Tetragonal Pt2Ni2CoRu3 from first principles

This crystal was derived from PtNiCu2 (P4mm) by replacing 75% of the Cu by Ru in an ordered pattern, then replacing Cu by Co.

Method
The geometry is from r2SCAN (our DFT code, 500 eV cutoff) under symmetry constraints. Single-point runs followed with MS0 (VASP). Values from PBEsol (our DFT code) and the machine-learned potential SevenNet-0 follow a separate relaxation.

Computing times, on virtual CPUs of a shared AMD EPYC server
Method | k-points | One run
r2SCAN (our DFT code) | 9×9×9 | 2.2 min on 2 CPUs
r2SCAN (VASP) | 9×9×9 | not given
PBEsol (our DFT code) | 9×9×9 | 2.6 min on 1 CPU
MS0 (VASP) | 9×9×9 | not given
r2SCAN (our DFT code, second run) | 9×9×9 | 1.8 min on 2 CPUs
SevenNet-0 | n/a | under 1 s on 1 CPU
One run is the wall time to compute the 8-atom cell from scratch, at fixed geometry with those k-points, plus any analysis of its bands, orbitals and charges, which differs between methods.

r2SCAN tends to overstate a metal's moments. MS0 is the first meta-GGA “made simple”. The density of states is a broadened average over interpolated bands, and can be 20% or more from the value at the Fermi level itself. The spins were started parallel, and another order may lie lower.

Structure
The crystal is tetragonal (I4mm). Its primitive cell in extended XYZ format, in Å:
8
Lattice="-2.6606 2.6606 0 -2.6606 -2.6606 0 2.6606 0 7.3442" pbc="T T T"
Ni 0 0 0.013
Ni -2.661 0 0.013
Ru 0 0 3.879
Ru -2.661 0 3.879
Ru -1.33 1.33 5.658
Co -1.33 -1.33 5.659
Pt -1.33 -1.33 1.905
Pt -1.33 1.33 1.857

Properties
Method | Formation energy (eV/atom) | Spin moment per atom (μB) | Volume per atom (Å³) | Density of states at E_F (states/eV per atom)
r2SCAN | 0.072 | 0.37 | 13.00 | 0.98
PBEsol | 0.045 | 0.10 | 12.69 | 1.26
SevenNet-0 | 0.122 | n/a | 13.29 | n/a
MS0 | n/a | 0.45 | n/a | 1.14

It has no band gap in r2SCAN, and the states at the Fermi level are mainly Ru d and Ni d. The hybrid HSE06 in our DFT code has no result, as its electronic state failed the program's own checks. The hybrid HISS in our DFT code has no result, as its electronic state failed the program's own checks.

Stability
At 0 K, SevenNet-0 finds it unstable, with imaginary vibration at the zone centre (down to 86i cm⁻¹). In r2SCAN it is unstable against its elements.